Relaxed structures: TaMoSe4

In TaMoSe4, one Se atom in 16 (next to 3 Mo) was replaced by Cl or As. All runs used one cell of 24 atoms, in which the atoms and the lattice relaxed.

TaMoSe4 (P-6m2), relaxed in PBE+D3(BJ):
{"group": "P-6m2", "cell": {"a": 3.363, "c": 12.45}, "sites": [["Mo", "1c", "1/3", "2/3", 0], ["Se", "2g", 0, 0, 0.3635], ["Se", "2i", "2/3", "1/3", 0.1316], ["Ta", "1d", "1/3", "2/3", 0.5]]}

Cl substituting for Se (next to 3 Mo) in TaMoSe4 (P-6m2), 1 in 16, relaxed in PBE+D3(BJ):
{"group": "P3m1", "cell": {"a": 6.717, "c": 12.316}, "sites": [["Cl", "1a", 0, 0, 0.8731], ["Mo", "1b", "1/3", "2/3", 0.0004], ["Mo", "3d", 0.3334, 0.1667, 0.9987], ["Se", "1a", 0, 0, 0.133], ["Se", "1c", "2/3", "1/3", 0.3628], ["Se", "1c", "2/3", "1/3", 0.6372], ["Se", "3d", 0.0004, 0.5002, 0.8655], ["Se", "3d", 0.1664, 0.3328, 0.6381], ["Se", "3d", 0.167, 0.3341, 0.3623], ["Se", "3d", 0.5017, 0.0034, 0.1332], ["Ta", "1b", "1/3", "2/3", 0.5007], ["Ta", "3d", 0.3324, 0.1662, 0.4999]]}

As substituting for Se (next to 3 Mo) in TaMoSe4 (P-6m2), 1 in 16, relaxed in PBE+D3(BJ):
{"group": "P3m1", "cell": {"a": 6.739, "c": 12.171}, "sites": [["As", "1a", 0, 0, 0.8637], ["Mo", "1b", "1/3", "2/3", 0.9975], ["Mo", "3d", 0.3345, 0.1672, 0.9976], ["Se", "1a", 0, 0, 0.1302], ["Se", "1c", "2/3", "1/3", 0.3619], ["Se", "1c", "2/3", "1/3", 0.6416], ["Se", "3d", 0.0013, 0.5006, 0.1319], ["Se", "3d", 0.1653, 0.3307, 0.6418], ["Se", "3d", 0.1668, 0.3335, 0.3631], ["Se", "3d", 0.5, 0, 0.8643], ["Ta", "1b", "1/3", "2/3", 0.5032], ["Ta", "3d", 0.3351, 0.1676, 0.5019]]}
